Relaxed structures: Ti4GeSi7

Shear strain was applied to Ti4GeSi7 between [001] and [010]. The strain is the decrease of the right angle between them, in hundredths of a radian. Indices refer to the conventional cell of the ordered crystal (C2). Only the atoms relaxed in the strained cells.

Ti4GeSi7 (C2), relaxed in r2SCAN (VASP):
{"group": "C2", "cell": {"a": 4.816, "b": 8.269, "c": 8.563, "beta": 90.04}, "sites": [["Ge", "2b", 0, 0.3363, 0.5], ["Si", "2a", 0, 0.1629, 0], ["Si", "2a", 0, 0.8365, 0], ["Si", "2b", 0, 0.6616, 0.5], ["Si", "4c", 0.2433, 0.9139, 0.7538], ["Si", "4c", 0.2495, 0.088, 0.2494], ["Ti", "2a", 0, 0.5005, 0], ["Ti", "2b", 0, 0.9996, 0.5], ["Ti", "4c", 0.2487, 0.7493, 0.2483]]}

Ti4GeSi7 (C2), relaxed in WC (SIESTA):
{"group": "C2", "cell": {"a": 4.806, "b": 8.238, "c": 8.575, "beta": 90.04}, "sites": [["Ge", "2b", 0, 0.3355, 0.5], ["Si", "2a", 0, 0.1637, 0], ["Si", "2a", 0, 0.8353, 0], ["Si", "2b", 0, 0.6628, 0.5], ["Si", "4c", 0.2435, 0.915, 0.7537], ["Si", "4c", 0.25, 0.5871, 0.7506], ["Ti", "2a", 0, 0.5002, 0], ["Ti", "2b", 0, 0.9996, 0.5], ["Ti", "4c", 0.2489, 0.7494, 0.2484]]}

Ti4GeSi7 (C2), +1.2% shear strain between [001] and [010], relaxed in r2SCAN (VASP):
12
Lattice="-0.0262 -4.1346 -2.4079 0.0234 4.1346 -2.4079 8.5634 0.0514 0.0005" pbc="T T T"
Ti 4.279 0.022 -4.811
Si 2.103 -0.699 -3.649
Si 6.429 0.765 -3.618
Ti 2.137 2.075 -3.61
Si -0.016 -2.788 -2.403
Ge 4.27 -1.328 -2.404
Ti -0.001 0.004 -2.402
Si 4.29 1.362 -2.404
Si 8.577 2.835 -2.402
Si 6.451 -0.674 -1.176
Si 2.138 0.742 -1.205
Ti 6.449 2.1 -1.215

Ti4GeSi7 (C2), +1.2% shear strain between [001] and [010], relaxed in PBE (GPAW):
12
Lattice="-0.0264 -4.1531 -2.4224 0.0234 4.1531 -2.4224 8.6138 0.0517 0.0007" pbc="T T T"
Ti 4.304 0.021 -4.84
Si 2.114 -0.695 -3.671
Si 6.465 0.762 -3.638
Ti 2.148 2.084 -3.632
Si -0.017 -2.794 -2.417
Ge 4.295 -1.34 -2.418
Ti -0.001 0.005 -2.417
Si 4.315 1.375 -2.418
Si 8.628 2.842 -2.416
Si 6.49 -0.67 -1.183
Si 2.152 0.739 -1.214
Ti 6.488 2.109 -1.222

Ti4GeSi7 (C2), +2.4% shear strain between [001] and [010], relaxed in r2SCAN (VASP):
12
Lattice="-0.051 -4.1346 -2.4079 0.0482 4.1346 -2.4079 8.5634 0.1029 0.0005" pbc="T T T"
Ti 4.279 0.048 -4.807
Si 2.1 -0.686 -3.654
Si 6.432 0.803 -3.622
Si -0.032 -2.789 -2.398
Ge 4.26 -1.301 -2.401
Ti -0.001 0.004 -2.397
Si 4.3 1.387 -2.401
Si 8.593 2.887 -2.397
Ti 2.101 -2.046 -1.208
Si 6.448 -0.637 -1.181
Si 2.14 0.757 -1.209
Ti 6.461 2.138 -1.219

Ti4GeSi7 (C2), +2.4% shear strain between [001] and [010], relaxed in PBE (GPAW):
12
Lattice="-0.0513 -4.1531 -2.4224 0.0484 4.1531 -2.4224 8.6138 0.1033 0.0007" pbc="T T T"
Ti 4.304 0.047 -4.835
Si 2.111 -0.683 -3.676
Si 6.468 0.801 -3.642
Si -0.032 -2.795 -2.412
Ge 4.285 -1.314 -2.415
Ti -0.001 0.005 -2.411
Si 4.325 1.401 -2.414
Si 8.643 2.894 -2.411
Ti 2.112 -2.056 -1.214
Si 6.487 -0.632 -1.188
Si 2.154 0.754 -1.218
Ti 6.5 2.147 -1.227

Ti4GeSi7 (C2), +3.6% shear strain between [001] and [010], relaxed in r2SCAN (VASP):
12
Lattice="-0.0757 -4.1346 -2.4079 0.0729 4.1346 -2.4079 8.5634 0.1543 0.0005" pbc="T T T"
Ti 4.279 0.074 -4.803
Si 2.097 -0.673 -3.658
Si 6.435 0.842 -3.626
Si -0.047 -2.79 -2.392
Ge 4.25 -1.275 -2.398
Ti -0.001 0.004 -2.392
Si 4.31 1.412 -2.397
Si 8.608 2.939 -2.392
Ti 2.089 -2.033 -1.212
Si 6.445 -0.6 -1.185
Si 2.143 0.773 -1.213
Ti 6.474 2.176 -1.224

Ti4GeSi7 (C2), +3.6% shear strain between [001] and [010], relaxed in PBE (GPAW):
12
Lattice="-0.0763 -4.1531 -2.4224 0.0733 4.1531 -2.4224 8.6138 0.155 0.0007" pbc="T T T"
Ti 4.304 0.072 -4.831
Si 2.108 -0.67 -3.681
Si 6.471 0.839 -3.646
Si -0.047 -2.796 -2.407
Ge 4.275 -1.287 -2.411
Ti -0.001 0.005 -2.406
Si 4.335 1.426 -2.411
Si 8.659 2.946 -2.406
Ti 2.1 -2.042 -1.22
Si 6.484 -0.595 -1.192
Si 2.157 0.769 -1.222
Ti 6.513 2.186 -1.232

Ti4GeSi7 (C2), +3.6% shear strain between [001] and [010], relaxed in WC (SIESTA):
12
Lattice="-0.0759 -4.1189 -2.4032 0.073 4.1188 -2.4032 8.5752 0.1537 0.0006" pbc="T T T"
Ti 4.285 0.073 -4.793
Si 2.1 -0.661 -3.651
Si 6.443 0.83 -3.617
Si -0.047 -2.771 -2.388
Ge 4.256 -1.278 -2.392
Ti 0 0.002 -2.388
Si 4.315 1.418 -2.391
Si 8.62 2.916 -2.387
Ti 2.092 -2.025 -1.21
Si 6.453 -0.587 -1.184
Si 2.147 0.759 -1.214
Ti 6.481 2.169 -1.221
